Relaxed structures: Ge3Si3N8

Biaxial strain was applied to Ge3Si3N8 in the (100) plane. Positive strain is tensile. Indices refer to the conventional cell of the ordered crystal (Pm). On the hexagonal axes of the simpler crystal in which Si and Ge aren't told apart, (100) is of the type {10-10}. The atoms and the rest of the lattice relaxed, so that the only stress is the imposed one.

Ge3Si3N8 (Pm), -2.4% biaxial strain in the (100) plane, relaxed in PBE (GPAW):
{"group": "Pm", "cell": {"a": 7.714, "b": 2.953, "c": 7.979, "beta": 118.57}, "sites": [["Ge", "1a", 0.7617, 0, 0.1661], ["Ge", "1b", 0.1796, 0.5, 0.4171], ["Ge", "1b", 0.2299, 0.5, 0.832], ["N", "1a", 0.026, 0, 0.3384], ["N", "1a", 0.2999, 0, 0.9868], ["N", "1a", 0.6614, 0, 0.3353], ["N", "1a", 0.672, 0, 0.6954], ["N", "1b", 0.3378, 0.5, 0.3019], ["N", "1b", 0.3465, 0.5, 0.6765], ["N", "1b", 0.6985, 0.5, 0.0125], ["N", "1b", 0.96, 0.5, 0.655], ["Si", "1a", 0.4064, 0, 0.2356], ["Si", "1a", 0.8202, 0, 0.5826], ["Si", "1b", 0.6, 0.5, 0.7647]]}

Ge3Si3N8 (Pm), -1.2% biaxial strain in the (100) plane, relaxed in PBE (GPAW):
{"group": "Pm", "cell": {"a": 7.809, "b": 2.989, "c": 7.942, "beta": 119.05}, "sites": [["Ge", "1a", 0.7613, 0, 0.1672], ["Ge", "1b", 0.1786, 0.5, 0.4114], ["Ge", "1b", 0.2304, 0.5, 0.8309], ["N", "1a", 0.0271, 0, 0.3336], ["N", "1a", 0.3018, 0, 0.9853], ["N", "1a", 0.6628, 0, 0.3377], ["N", "1a", 0.6706, 0, 0.6972], ["N", "1b", 0.3406, 0.5, 0.3015], ["N", "1b", 0.3451, 0.5, 0.6739], ["N", "1b", 0.6956, 0.5, 0.014], ["N", "1b", 0.959, 0.5, 0.6589], ["Si", "1a", 0.4091, 0, 0.2365], ["Si", "1a", 0.8206, 0, 0.5877], ["Si", "1b", 0.5974, 0.5, 0.7641]]}

Ge3Si3N8 (Pm), +1.2% biaxial strain in the (100) plane, relaxed in PBE (GPAW):
{"group": "Pm", "cell": {"a": 7.873, "b": 3.062, "c": 7.927, "beta": 119.17}, "sites": [["Ge", "1a", 0.4085, 0, 0.2385], ["Ge", "1b", 0.2233, 0.5, 0.8229], ["Ge", "1b", 0.5977, 0.5, 0.7694], ["N", "1a", 0.0327, 0, 0.3319], ["N", "1a", 0.296, 0, 0.9711], ["N", "1a", 0.6768, 0, 0.335], ["N", "1a", 0.6774, 0, 0.6956], ["N", "1b", 0.3258, 0.5, 0.3081], ["N", "1b", 0.3266, 0.5, 0.6572], ["N", "1b", 0.7097, 0.5, 0.0427], ["N", "1b", 0.955, 0.5, 0.6551], ["Si", "1a", 0.7763, 0, 0.1788], ["Si", "1a", 0.8239, 0, 0.5863], ["Si", "1b", 0.1704, 0.5, 0.4072]]}

Ge3Si3N8 (Pm), +2.4% biaxial strain in the (100) plane, relaxed in PBE (GPAW):
{"group": "Pm", "cell": {"a": 7.841, "b": 3.098, "c": 7.897, "beta": 118.1}, "sites": [["Ge", "1a", 0.4094, 0, 0.238], ["Ge", "1b", 0.2186, 0.5, 0.8236], ["Ge", "1b", 0.5966, 0.5, 0.7698], ["N", "1a", 0.0355, 0, 0.3332], ["N", "1a", 0.2906, 0, 0.9704], ["N", "1a", 0.6749, 0, 0.6948], ["N", "1a", 0.6777, 0, 0.3339], ["N", "1b", 0.3256, 0.5, 0.6584], ["N", "1b", 0.329, 0.5, 0.3094], ["N", "1b", 0.7146, 0.5, 0.0434], ["N", "1b", 0.9523, 0.5, 0.653], ["Si", "1a", 0.7808, 0, 0.1786], ["Si", "1a", 0.8224, 0, 0.5841], ["Si", "1b", 0.1721, 0.5, 0.4094]]}

Ge3Si3N8 (Pm), +2.4% biaxial strain in the (100) plane, other dimensions held, relaxed in PBE (GPAW):
{"group": "Pm", "cell": {"a": 7.954, "b": 3.098, "c": 8.012, "beta": 119.08}, "sites": [["Ge", "1a", 0.4079, 0, 0.2359], ["Ge", "1b", 0.2211, 0.5, 0.8208], ["Ge", "1b", 0.5981, 0.5, 0.7715], ["N", "1a", 0.0346, 0, 0.3328], ["N", "1a", 0.2942, 0, 0.9687], ["N", "1a", 0.6768, 0, 0.697], ["N", "1a", 0.6769, 0, 0.3354], ["N", "1b", 0.3261, 0.5, 0.3063], ["N", "1b", 0.3266, 0.5, 0.657], ["N", "1b", 0.7118, 0.5, 0.045], ["N", "1b", 0.9528, 0.5, 0.655], ["Si", "1a", 0.7786, 0, 0.1811], ["Si", "1a", 0.8219, 0, 0.5864], ["Si", "1b", 0.1726, 0.5, 0.4072]]}
